Relaxed structures: Rb2MnI5Br

In Rb2MnI5Br, every Rb atom was replaced by Na, K or Cs. Each began in the structure of Rb2MnI5Br, and the atoms and the lattice relaxed within its symmetry.

Rb2MnI5Br (I4mm), spin-polarized, relaxed in MS-PBEl (VASP):
{"group": "I4mm", "cell": {"a": 8.27, "c": 11.598}, "sites": [["Br", "2a", 0, 0, 0.531], ["I", "2a", 0, 0, 0.9757], ["I", "8c", 0.2319, 0.2319, 0.7471], ["Mn", "2a", 0, 0, 0.7427], ["Rb", "4b", 0, 0.5, 0.0008]]}

Rb2MnI5Br (I4mm), spin-polarized, relaxed in HSE03 (our DFT code):
{"group": "I4mm", "cell": {"a": 7.976, "c": 11.413}, "sites": [["Br", "2a", 0, 0, 0.525], ["I", "2a", 0, 0, 0.9816], ["I", "8c", 0.2434, 0.2434, 0.7482], ["Mn", "2a", 0, 0, 0.742], ["Rb", "4b", 0, 0.5, 0.499]]}

Rb2MnI5Br (I4mm), spin-polarized, relaxed in HSE06 (our DFT code):
{"group": "I4mm", "cell": {"a": 8.045, "c": 11.281}, "sites": [["Br", "2a", 0, 0, 0.5232], ["I", "2a", 0, 0, 0.9837], ["I", "8c", 0.2402, 0.2402, 0.7481], ["Mn", "2a", 0, 0, 0.7422], ["Rb", "4b", 0, 0.5, 0.4989]]}

Rb2MnI5Br (I4mm), spin-polarized, relaxed in LDA (CP2K):
{"group": "I4mm", "cell": {"a": 7.581, "c": 10.862}, "sites": [["Br", "2a", 0, 0, 0.5187], ["I", "2a", 0, 0, 0.9873], ["I", "8c", 0.2492, 0.2492, 0.7483], ["Mn", "2a", 0, 0, 0.7424], ["Rb", "4b", 0, 0.5, 0.4988]]}

Na2MnI5Br (I4mm), spin-polarized, unstable to distortion according to a learned potential, relaxed in PBEsol (our DFT code):
{"group": "I4mm", "cell": {"a": 7.756, "c": 10.737}, "sites": [["Br", "2a", 0, 0, 0.5004], ["I", "2a", 0, 0, 0.9691], ["I", "8c", 0.2438, 0.2438, 0.7286], ["Mn", "2a", 0, 0, 0.7239], ["Na", "4b", 0, 0.5, 0.0658]]}

Na2MnI5Br (I4mm), spin-polarized, unstable to distortion according to a learned potential, relaxed in HSE06 (our DFT code):
{"group": "I4mm", "cell": {"a": 7.996, "c": 11.668}, "sites": [["Br", "2a", 0, 0, 0.5073], ["I", "2a", 0, 0, 0.9494], ["I", "8c", 0.2421, 0.2421, 0.7213], ["Mn", "2a", 0, 0, 0.717], ["Na", "4b", 0, 0.5, 0.0902]]}

K2MnI5Br (I4mm), spin-polarized, unstable to distortion according to a learned potential, relaxed in PBEsol (our DFT code):
{"group": "I4mm", "cell": {"a": 7.714, "c": 10.737}, "sites": [["Br", "2a", 0, 0, 0.5175], ["I", "2a", 0, 0, 0.9893], ["I", "8c", 0.2445, 0.2445, 0.7478], ["K", "4b", 0, 0.5, 0.4991], ["Mn", "2a", 0, 0, 0.7429]]}

K2MnI5Br (I4mm), spin-polarized, unstable to distortion according to a learned potential, relaxed in HSE06 (our DFT code):
{"group": "I4mm", "cell": {"a": 8.002, "c": 11.011}, "sites": [["Br", "2a", 0, 0, 0.5179], ["I", "2a", 0, 0, 0.9882], ["I", "8c", 0.2411, 0.2411, 0.7482], ["K", "4b", 0, 0.5, 0.4993], ["Mn", "2a", 0, 0, 0.7417]]}

K2MnI5Br (I4mm), spin-polarized, unstable to distortion according to a learned potential, relaxed in LDA (CP2K):
{"group": "I4mm", "cell": {"a": 7.619, "c": 10.483}, "sites": [["Br", "2a", 0, 0, 0.511], ["I", "2a", 0, 0, 0.9939], ["I", "8c", 0.2475, 0.2475, 0.7487], ["K", "4b", 0, 0.5, 0.4991], ["Mn", "2a", 0, 0, 0.7415]]}

Cs2MnI5Br (I4mm), spin-polarized, relaxed in PBEsol (our DFT code):
{"group": "I4mm", "cell": {"a": 7.805, "c": 11.256}, "sites": [["Br", "2a", 0, 0, 0.5281], ["Cs", "4b", 0, 0.5, 0.4982], ["I", "2a", 0, 0, 0.9808], ["I", "8c", 0.2424, 0.2424, 0.7475], ["Mn", "2a", 0, 0, 0.7441]]}

Cs2MnI5Br (I4mm), spin-polarized, relaxed in MS-PBEl (VASP):
{"group": "I4mm", "cell": {"a": 8.438, "c": 12.004}, "sites": [["Br", "2a", 0, 0, 0.5394], ["Cs", "4b", 0, 0.5, 0.4981], ["I", "2a", 0, 0, 0.9698], ["I", "8c", 0.2278, 0.2278, 0.7473], ["Mn", "2a", 0, 0, 0.7446]]}

Cs2MnI5Br (I4mm), spin-polarized, relaxed in HSE03 (our DFT code):
{"group": "I4mm", "cell": {"a": 8.142, "c": 11.658}, "sites": [["Br", "2a", 0, 0, 0.5302], ["Cs", "4b", 0, 0.5, 0.4985], ["I", "2a", 0, 0, 0.9775], ["I", "8c", 0.2385, 0.2385, 0.7479], ["Mn", "2a", 0, 0, 0.7427]]}

Cs2MnI5Br (I4mm), spin-polarized, relaxed in HSE06 (our DFT code):
{"group": "I4mm", "cell": {"a": 8.173, "c": 11.616}, "sites": [["Br", "2a", 0, 0, 0.5298], ["Cs", "4b", 0, 0.5, 0.4985], ["I", "2a", 0, 0, 0.9779], ["I", "8c", 0.2369, 0.2369, 0.748], ["Mn", "2a", 0, 0, 0.7427]]}

Cs2MnI5Br (I4mm), spin-polarized, relaxed in LDA (CP2K):
{"group": "I4mm", "cell": {"a": 7.629, "c": 11.148}, "sites": [["Br", "2a", 0, 0, 0.5246], ["Cs", "4b", 0, 0.5, 0.4984], ["I", "2a", 0, 0, 0.9828], ["I", "8c", 0.2485, 0.2485, 0.7479], ["Mn", "2a", 0, 0, 0.7432]]}

K2MnI5Br (I4mm), held on the lattice of Rb2MnI5Br, spin-polarized, relaxed in r2SCAN (our DFT code):
{"group": "I4mm", "cell": {"a": 7.916, "c": 11.243}, "sites": [["Br", "2a", 0, 0, 0.523], ["I", "2a", 0, 0, 0.984], ["I", "8c", 0.2437, 0.2437, 0.7475], ["K", "4b", 0, 0.5, 0.4998], ["Mn", "2a", 0, 0, 0.7426]]}

K2MnI5Br (I4mm), held on the lattice of Rb2MnI5Br, spin-polarized, relaxed in PBEsol (our DFT code):
{"group": "I4mm", "cell": {"a": 7.727, "c": 10.997}, "sites": [["Br", "2a", 0, 0, 0.5224], ["I", "2a", 0, 0, 0.9847], ["I", "8c", 0.2444, 0.2444, 0.7475], ["K", "4b", 0, 0.5, 0.4996], ["Mn", "2a", 0, 0, 0.7431]]}

K2MnI5Br (I4mm), held on the lattice of Rb2MnI5Br, spin-polarized, relaxed in HSE06 (our DFT code):
{"group": "I4mm", "cell": {"a": 8.051, "c": 11.274}, "sites": [["Br", "2a", 0, 0, 0.5225], ["I", "2a", 0, 0, 0.9833], ["I", "8c", 0.2399, 0.2399, 0.7476], ["K", "4b", 0, 0.5, 0.0007], ["Mn", "2a", 0, 0, 0.7416]]}

K2MnI5Br (I4mm), held on the lattice of Rb2MnI5Br, spin-polarized, relaxed in LDA (CP2K):
{"group": "I4mm", "cell": {"a": 7.579, "c": 10.864}, "sites": [["Br", "2a", 0, 0, 0.5185], ["I", "2a", 0, 0, 0.987], ["I", "8c", 0.2492, 0.2492, 0.7482], ["K", "4b", 0, 0.5, 0.4994], ["Mn", "2a", 0, 0, 0.7421]]}
